Monoclinic IrRuNi6Si8 from first principles

IrRuNi6Si8 was modelled from IrPtNi6Si8 (Pm; itself made from NiSi by substitution) by replacing Pt by Ru.

How was it computed?
Structure relaxed by PBEsol in the program VASP. Relaxed separately: the machine-learned potential MACE-MPA-0.

Computing times, on virtual CPUs of a shared server
Method | k-points | One run
PBEsol (VASP) | 6×9×3 | 2.9 min on 4 CPUs
LAK (VASP) | 6×9×3 | 8.6 min on 8 CPUs
MACE-MPA-0 | n/a | under 1 s on 1 CPU
One run is the wall time to compute the 16-atom cell from scratch, at fixed geometry with those k-points, plus any analysis of its bands, orbitals and charges, which differs between methods.

The density of states is a broadened average over interpolated bands, and can be 20% or more from the value at the Fermi level itself. The properties listed below are for a state with no moment on Ni.

Where are the atoms?
Monoclinic, Pm (No. 6), with a = 5.405 Å, b = 3.099 Å, c = 11.781 Å, β = 90.0°
Si 1b (0.189, 1/2, 0.2783), 1a (0.819, 0, 0.2136), 1b (0.677, 1/2, 0.4674), 1a (0.316, 0, 0.0390), 1b (0.173, 1/2, 0.7823), 1a (0.817, 0, 0.7111), 1b (0.689, 1/2, 0.9726), 1a (0.317, 0, 0.5359)
Ni 1a (0.495, 0, 0.3429), 1b (0.511, 1/2, 0.1544), 1b (0.010, 1/2, 0.0948), 1b (0.501, 1/2, 0.6498), 1a (0.995, 0, 0.9075), 1b (0.002, 1/2, 0.6004)
Ir 1a (0.494, 0, 0.8441)
Ru 1a (0.994, 0, 0.4058)

What does the calculation predict?
Property | Method and value
Formation energy (eV/atom) | PBEsol gives −0.614, MACE-MPA-0 gives −0.543
Volume per atom (Å³) | PBEsol gives 12.33, MACE-MPA-0 gives 12.67
Bulk modulus (GPa) | MACE-MPA-0 gives 167
Density of states within 0.4 eV of E_F (states/eV per atom) | PBEsol gives 0.32

It has no band gap in PBEsol. The tight-binding model GFN1-xTB disagrees on the volume per atom, giving 14.22 Å³.

What is known of its stability?
At 0 K, MACE-MPA-0 finds no imaginary vibration in a supercell of 64 atoms.